Relaxed structures: Zr3TiO8

In Zr3TiO8, a fraction x of the Zr atoms was replaced by Hf. Every composition used one cell of 12 atoms with 3 of these sites, and the atoms and the lattice relaxed.

Zr3TiO8 (P-43m), relaxed in PBE (VASP):
{"group": "P-43m", "cell": {"a": 5.111}, "sites": [["O", "4e", 0.2059, 0.2059, 0.2059], ["O", "4e", 0.2888, 0.2888, 0.7112], ["Ti", "1b", 0.5, 0.5, 0.5], ["Zr", "3d", 0, 0, 0.5]]}
